Crystal record: Ca3NiAl3Si2 (P-62m)

The starting structure is a calculated one from the Alexandria database (agm002196022).

Method
Structure relaxed by r2SCAN in our DFT code. Also run on that structure: the hybrid HSE06 (our DFT code). Relaxed separately: PBEsol (our DFT code) and the machine-learned potential PET-OMat-S.

Computing times, on virtual CPUs of a shared AMD EPYC server
Method | k-points | One run
r2SCAN (our DFT code) | 6×6×8 | 55 s on 1 CPU
r2SCAN (VASP) | 6×6×8 | not given
PBEsol (our DFT code) | 6×6×8 | 29 s on 1 CPU
r2SCAN+rVV10 (our DFT code) | 6×6×8 | 37 s on 1 CPU
SCAN+rVV10 (VASP) | 6×6×8 | not given
HSE06 (our DFT code) | 6×6×8 | 57 s on 6 CPUs
HISS (our DFT code) | 6×6×8 | 64 s on 6 CPUs
PET-OMat-S | n/a | under 1 s on 1 CPU
PBEsol+DMFT (w2dynamics) | 8×6×6 | not given
One run is the wall time to compute the 9-atom cell from scratch, at fixed geometry with those k-points, plus any analysis of its bands, orbitals and charges, which differs between methods. DMFT's k-points and times are for primitive cells, which can have fewer atoms, and one run covers its bands and all the iterations of its loop.

The properties listed below are for a state with no moment on Ni. HSE06 tends to make a metal's bands too wide and its moments too large, so a GGA is often nearer to measurement. The density of states is a broadened average over interpolated bands, and can be 20% or more from the value at the Fermi level itself.

Structure
{"space_group": "P-62m (No. 189)", "abc_angstrom": [6.86, 6.86, 4.309], "angles": [90, 90, 120], "sites": [["Al", "3g", 0, 0.7681, 0.5], ["Si", "2d", 0.3333, 0.6667, 0.5], ["Ca", "3f", 0, 0.4168, 0], ["Ni", "1a", 0, 0, 0]]}

Properties
Property | r2SCAN | HSE06 | PBEsol | PET-OMat-S
Formation energy (eV/atom) | −0.482 | n/a | −0.480 | −0.461
Volume per atom (Å³) | 19.51 | n/a | 19.05 | 19.67
Bulk modulus (GPa) | n/a | n/a | 74 | 69
Density of states at E_F (states/eV per atom) | 0.43 | 0.35 | 0.46 | n/a
Shear modulus (GPa) | n/a | n/a | 59 | 56
Debye temperature from elasticity (K) | n/a | n/a | 539 | 529
Highest phonon at Γ (cm⁻¹) | n/a | n/a | 327 | 315

It has no band gap in r2SCAN. It has none in HSE06 or HISS either. With 7×7×10 k-points in place of 6×6×8, r2SCAN gives a density of states at E_F of 0.38 states/eV per atom. Dynamical mean-field theory (PBEsol+DMFT in w2dynamics; U = 8.5 eV and J = 0.93 eV on Ni d) describes the paramagnet at 600 K. Such results depend on U and J. The paramagnet is a Fermi liquid. It has a mass enhancement of 1.0 and no large unscreened d moment.

Stability
At 0 K, PBEsol finds no imaginary vibration at the zone centre.